Computed properties of RuNi2Cu2 (R-3m)

The starting structure is that of Ni (Fm-3m), with 1/5 of the Ni replaced by Ru and 2/5 of the Ni replaced by Cu in one ordered arrangement.

Method
r2SCAN: meta-GGA DFT (our DFT code), gave the structure
HSE06: hybrid DFT (our DFT code), at the r2SCAN geometry
PBEsol: plane-wave DFT (our DFT code), relaxed for itself
SevenNet-0: machine-learned potential, relaxed for itself

Computing times, on virtual CPUs of a shared AMD EPYC server
Method | k-points | One run
r2SCAN (our DFT code) | 15×15×15 | 1.7 min on 1 CPU
r2SCAN (VASP) | 15×15×15 | not given
PBEsol (our DFT code) | 15×15×15 | 75 s on 1 CPU
r2SCAN+rVV10 (our DFT code) | 15×15×15 | 67 s on 1 CPU
HSE06 (our DFT code) | 14×14×14 | 98 s on 16 CPUs
SevenNet-0 | n/a | under 1 s on 1 CPU
One run is the wall time to compute the 5-atom cell from scratch, at fixed geometry with those k-points, plus any analysis of its bands, orbitals and charges, which differs between methods.

The properties listed below are for a state with no moment on Ni. HSE06 tends to make a metal's bands too wide and its moments too large, so a GGA is often nearer to measurement. The density of states is a broadened average over interpolated bands, and can be 20% or more from the value at the Fermi level itself.

Structure
The crystal is trigonal (R-3m). Its primitive cell in extended XYZ format, in Å:
5
Lattice="-2.5618 0 0 1.2809 -2.2186 0 1.2809 0.7395 10.2049" pbc="T T T"
Ni 0 -1.479 7.167
Ni 0 0 3.038
Cu 0 0 9.181
Cu 0 -1.479 1.024
Ru 1.281 -0.74 5.102

Stability
At 0 K, PBEsol finds no imaginary vibration at the zone centre. In r2SCAN it is unstable against its elements.

Properties
Property | Method and value
Formation energy (eV/atom) | r2SCAN gives 0.108, PBEsol gives 0.080, SevenNet-0 gives 0.099
Volume per atom (Å³) | r2SCAN gives 11.60, PBEsol gives 11.48, SevenNet-0 gives 12.11
Bulk modulus (GPa) | PBEsol gives 219, SevenNet-0 gives 164
Density of states at E_F (states/eV per atom) | r2SCAN gives 0.81, HSE06 gives 0.47, PBEsol gives 0.88
Shear modulus (GPa) | PBEsol gives 97, SevenNet-0 gives 47
Debye temperature from elasticity (K) | PBEsol gives 459, SevenNet-0 gives 324

It has no band gap in r2SCAN, and the states at the Fermi level are mainly Ni d and Ru d. It has none in HSE06 either.